Orthorhombic NbCuNi from first principles

This crystal was derived from NbCo2 (Fd-3m) by replacing Co by Cu, then making a 1 + 1 superlattice of Cu and Ni (110) planes.

Our DFT code relaxed the cell in PBEsol, with our DFT code's soft PAW datasets, plane waves to 420 eV, Gaussian smearing of 0.1 eV. That geometry also served for the hybrid HSE06 (our DFT code). A copy was also relaxed with the machine-learned potential SevenNet-l3i5.

Computing times, on virtual CPUs of a shared AMD EPYC server
Method | k-points | One run
PBEsol (our DFT code) | 10×10×10 | 46 s on 1 CPU
r2SCAN (VASP) | 10×10×10 | not given
TM (VASP) | 10×10×10 | not given
HSE06 (our DFT code) | 10×10×10 | 53 s on 12 CPUs
SevenNet-l3i5 | n/a | under 1 s on 1 CPU
One run is the wall time to compute the 6-atom cell from scratch, at fixed geometry with those k-points, plus any analysis of its bands, orbitals and charges, which differs between methods.

The properties listed below are for a state with no moment on Ni. HSE06 tends to make a metal's bands too wide and its moments too large, so a GGA is often nearer to measurement. The density of states is a broadened average over interpolated bands, and can be 20% or more from the value at the Fermi level itself.

The crystal is orthorhombic (Imma). Its primitive cell in JSON:
{"lattice_angstrom": [[0.0, 0.0, 4.8343], [2.3746, -3.3724, 2.4171], [2.3746, 3.3724, 2.4171]], "species": ["Ni", "Ni", "Cu", "Cu", "Nb", "Nb"], "fractional": [[0.25, 0.125, 0.875], [0.75, 0.125, 0.875], [0.75, 0.125, 0.375], [0.25, 0.625, 0.875], [0.5, 0.7544, 0.2456], [0.0, 0.4956, 0.5044]]}

At 0 K, SevenNet-l3i5 finds a vibration that is very soft or unstable.

Method | Formation energy (eV/atom) | Volume per atom (Å³) | Bulk modulus (GPa) | Density of states within 0.4 eV of E_F (states/eV per atom)
PBEsol | −0.046 | 12.90 | n/a | 1.34
HSE06 | n/a | n/a | n/a | 1.02
SevenNet-l3i5 | −0.071 | 13.48 | 183 | n/a

It has no band gap in PBEsol, and the states at the Fermi level are mainly Nb d and Ni d. It has none in HSE06 either.